Relaxed structures: Sn2SSe3

Biaxial strain was applied to Sn2SSe3 in the (100) plane. Positive strain is tensile. Indices refer to the conventional cell of the ordered crystal (C2/m). On the hexagonal axes of the simpler crystal in which S and Se aren't told apart, (100) is of the type {0001}. The atoms and the rest of the lattice relaxed, so that the only stress is the imposed one.

Sn2SSe3 (C2/m), -2% biaxial strain in the (100) plane, relaxed in PBE+D3(BJ) (VASP):
{"group": "C2/m", "cell": {"a": 25.177, "b": 3.725, "c": 6.442, "beta": 104.77}, "sites": [["S", "4i", 0.1896, 0, 0.5214], ["Se", "4i", 0.067, 0.5, 0.234], ["Se", "4i", 0.0671, 0, 0.7328], ["Se", "4i", 0.1833, 0.5, 0.0178], ["Sn", "2a", 0, 0, 0], ["Sn", "2d", 0, 0.5, 0.5], ["Sn", "4i", 0.2494, 0.5, 0.746]]}

Sn2SSe3 (C2/m), -1% biaxial strain in the (100) plane, relaxed in PBE+D3(BJ) (VASP):
{"group": "P-1", "cell": {"a": 3.763, "b": 6.508, "c": 12.627, "alpha": 104.85, "beta": 98.57, "gamma": 90.01}, "sites": [["S", "2i", 0.1895, 0.5216, 0.379], ["Se", "2i", 0.0672, 0.7328, 0.1344], ["Se", "2i", 0.3168, 0.9825, 0.6336], ["Se", "2i", 0.4329, 0.7659, 0.8657], ["Sn", "1a", 0, 0, 0], ["Sn", "1e", 0.5, 0.5, 0], ["Sn", "2i", 0.2505, 0.2542, 0.5009]]}

Sn2SSe3 (C2/m), +1% biaxial strain in the (100) plane, relaxed in PBE+D3(BJ) (VASP):
{"group": "P-1", "cell": {"a": 3.839, "b": 6.64, "c": 12.399, "alpha": 74.57, "beta": 81.11, "gamma": 89.99}, "sites": [["S", "2i", 0.1894, 0.5218, 0.6213], ["Se", "2i", 0.0675, 0.7332, 0.8648], ["Se", "2i", 0.3171, 0.9833, 0.3655], ["Se", "2i", 0.4325, 0.7655, 0.1351], ["Sn", "1a", 0, 0, 0], ["Sn", "1e", 0.5, 0.5, 0], ["Sn", "2i", 0.2503, 0.2546, 0.4996]]}

Sn2SSe3 (C2/m), +2% biaxial strain in the (100) plane, relaxed in PBE+D3(BJ) (VASP):
{"group": "P-1", "cell": {"a": 3.877, "b": 6.705, "c": 12.264, "alpha": 74.24, "beta": 80.91, "gamma": 89.99}, "sites": [["S", "2i", 0.1891, 0.5218, 0.6217], ["Se", "2i", 0.0679, 0.7335, 0.8641], ["Se", "2i", 0.3175, 0.9839, 0.3648], ["Se", "2i", 0.4322, 0.7652, 0.1358], ["Sn", "1a", 0, 0, 0], ["Sn", "1e", 0.5, 0.5, 0], ["Sn", "2i", 0.2502, 0.2548, 0.4998]]}

Sn2SSe3 (C2/m), +2% biaxial strain in the (100) plane, other dimensions held, relaxed in PBE+D3(BJ) (VASP):
{"group": "C2/m", "cell": {"a": 24.768, "b": 3.877, "c": 6.705, "beta": 105.61}, "sites": [["S", "4i", 0.1905, 0, 0.5233], ["Se", "4i", 0.0665, 0.5, 0.2332], ["Se", "4i", 0.0665, 0, 0.7323], ["Se", "4i", 0.1838, 0.5, 0.0173], ["Sn", "2a", 0, 0, 0], ["Sn", "2d", 0, 0.5, 0.5], ["Sn", "4i", 0.25, 0, 0.2546]]}
